Tetragonal Nb3ZnPt4 from first principles

Nb3ZnPt4 was modelled from NbPt (P4/mmm) by replacing 25% of the Nb by Zn in an ordered pattern.

Structure relaxed by r2SCAN in our DFT code. Also run on that structure: RPA@r2SCAN (VASP). Relaxed separately: the hybrid HSE06 (our DFT code) and PBEsol (our DFT code).

Computing times, on virtual CPUs of a shared AMD EPYC server
Method | k-points | One run
r2SCAN (our DFT code) | 9×9×9 | 67 s on 1 CPU
PBEsol (our DFT code) | 9×9×9 | 47 s on 1 CPU
r2SCAN+SOC (our DFT code) | 9×9×9 | 1.8 min on 2 CPUs
HSE06 (our DFT code) | 7×7×7 | 41 s on 8 CPUs
RPA@r2SCAN (VASP) | n/a | not given
One run is the wall time to compute the 8-atom cell from scratch, at fixed geometry with those k-points, plus any analysis of its bands, orbitals and charges, which differs between methods. The RPA's time for a cell covers about twenty starts of its program, on the primitive cell and several k-meshes, which count as one run.

The RPA's numerical error is about 5 meV per atom in a crystal with a clear gap and 15 in one without, or at times three times that, so it doesn't resolve smaller differences. HSE06 tends to make a metal's bands too wide and its moments too large, so a GGA is often nearer to measurement. The density of states is a broadened average over interpolated bands, and can be 20% or more from the value at the Fermi level itself.

The crystal is tetragonal (I4/mmm). Its primitive cell in extended XYZ format, in Å:
8
Lattice="0 5.5893 0 -5.5893 0 0 2.7947 2.7947 4.0569" pbc="T T T"
Zn 0 0 0
Nb -2.795 0 0
Nb 0 2.795 0
Nb -2.795 2.795 0
Pt 1.397 1.397 2.028
Pt -1.397 1.397 2.028
Pt 1.397 4.192 2.028
Pt -1.397 4.192 2.028

At 0 K, r2SCAN finds no imaginary vibration at the zone centre. Its r2SCAN energy of mixing from NbPt and ZnPt in the P4/mmm structure is +130 meV/atom. In RPA@r2SCAN (VASP), at the r2SCAN geometry, this crystal's energy of mixing from NbPt and ZnPt in the P4/mmm structure is 143.5 meV/atom.

Formation energy (eV/atom): r2SCAN gives −0.561, HSE06 gives −0.622, PBEsol gives −0.526, RPA@r2SCAN gives −0.535
Volume per atom (Å³): r2SCAN gives 15.84, HSE06 gives 15.69, PBEsol gives 15.55
Bulk modulus (GPa): HSE06 gives 240, PBEsol gives 241
Density of states within 0.4 eV of E_F (states/eV per atom): r2SCAN gives 0.64, HSE06 gives 0.51, PBEsol gives 0.67
Shear modulus (GPa): HSE06 gives 106, PBEsol gives 106
Debye temperature from elasticity (K): HSE06 gives 354, PBEsol gives 355

It has no band gap in r2SCAN, and the states at the Fermi level are mainly Nb d and Pt d. It has none in HSE06 either.